Crystal record: HfTiGe (P4/mbm)

This crystal was derived from Hf2Ge (I4/mcm) by making a 1 + 1 superlattice of Hf and Ti (001) planes.

We optimised the atoms and lattice with plane-wave r2SCAN in VASP, keeping the symmetry. We then ran r2SCAN-L (VASP) on the result. For comparison we relaxed it with PBEsol (GPAW) and the machine-learned potential PET-OMat-S.

Computing times, on virtual CPUs of a shared AMD EPYC server
Method | k-points | One run
r2SCAN (VASP) | 6×5×5 | not given
r2SCAN (GPAW) | 6×5×5 | 4.2 min on 8 CPUs
PBEsol (GPAW) | 6×5×5 | 5.3 min on 2 CPUs
r2SCAN-L (VASP) | 6×5×5 | not given
MS2 (GPAW) | 6×5×5 | 7.2 min on 4 CPUs
PET-OMat-S | n/a | under 1 s on 1 CPU
One run is the wall time to compute the 12-atom cell from scratch, at fixed geometry with those k-points, plus any analysis of its bands, orbitals and charges, which differs between methods.

r2SCAN-L is an orbital-free form of r2SCAN, which takes the density's Laplacian in place of the kinetic energy density. The density of states is a broadened average over interpolated bands, and can be 20% or more from the value at the Fermi level itself. A review of the runs doubts the density of states, as the average over energy may be far from the value at the Fermi level itself, and can even change the other way.

data_HfTiGe
_symmetry_space_group_name_H-M 'P4/mbm'
_symmetry_Int_Tables_number 127
_cell_length_a 6.405
_cell_length_b 6.405
_cell_length_c 5.186
_cell_angle_alpha 90
_cell_angle_beta 90
_cell_angle_gamma 90
loop_
_atom_site_label
_atom_site_fract_x
_atom_site_fract_y
_atom_site_fract_z
Ge1 0 0 0.2392
Ti1 0.1508 0.3492 0
Hf1 0.3432 0.1568 0.5

At 0 K, PET-OMat-S finds no imaginary vibration in a supercell of 24 atoms.

Formation energy (eV/atom): r2SCAN gives −0.649, PBEsol gives −0.644, PET-OMat-S gives −0.576
Volume per atom (Å³): r2SCAN gives 17.73, PBEsol gives 17.45, PET-OMat-S gives 18.00
Bulk modulus (GPa): PET-OMat-S gives 130
Density of states within 0.4 eV of E_F (states/eV per atom): r2SCAN gives 0.47, PBEsol gives 0.57, r2SCAN-L gives 0.53

It has no band gap in r2SCAN, and the states at the Fermi level are mainly Ti d and Hf d.